Orthorhombic Zr3AlSb from first principles

This crystal was modelled from Hf3AlSb (Cmmm; itself made from Hf3Si2 by substitution) by replacing Hf by Zr.

Structure relaxed by r2SCAN in our DFT code. Also run on that structure: BLYP (VASP). Relaxed separately: PBE (our DFT code) and the machine-learned potential MACE-MPA-0.

Computing times, on virtual CPUs of a shared Intel Xeon (Granite Rapids) server
Method | k-points | One run
r2SCAN (our DFT code) | 4×4×9 | 94 s on 1 CPU
r2SCAN (VASP) | 4×4×9 | not given
PBE (our DFT code) | 4×4×9 | 1.7 min on 1 CPU
BLYP (VASP) | 4×4×9 | not given
MACE-MPA-0 | n/a | under 1 s on 1 CPU
One run is the wall time to compute the 10-atom cell from scratch, at fixed geometry with those k-points, plus any analysis of its bands, orbitals and charges, which differs between methods.

The density of states is a broadened average over interpolated bands, and can be 20% or more from the value at the Fermi level itself.

The crystal is orthorhombic, Cmmm (No. 65), with a = 10.523 Å, b = 10.969 Å, c = 3.748 Å. Its sites are Al 4g (0.3738, 0, 0); Sb 4i (0, 0.1381, 0); Zr 4h (0.1714, 0, 1/2), 4j (0, 0.3370, 1/2), 4e (1/4, 1/4, 0).

Property | Method and value
Formation energy (eV/atom) | r2SCAN gives −0.637, PBE gives −0.559, MACE-MPA-0 gives −0.535
Volume per atom (Å³) | r2SCAN gives 21.63, PBE gives 21.69, MACE-MPA-0 gives 21.71
Bulk modulus (GPa) | MACE-MPA-0 gives 100
Density of states within 0.4 eV of E_F (states/eV per atom) | r2SCAN gives 0.70, PBE gives 0.76, BLYP gives 0.78

It has no band gap in r2SCAN, and the states at the Fermi level are mainly Zr d.

At 0 K, MACE-MPA-0 finds no imaginary vibration in a supercell of 20 atoms.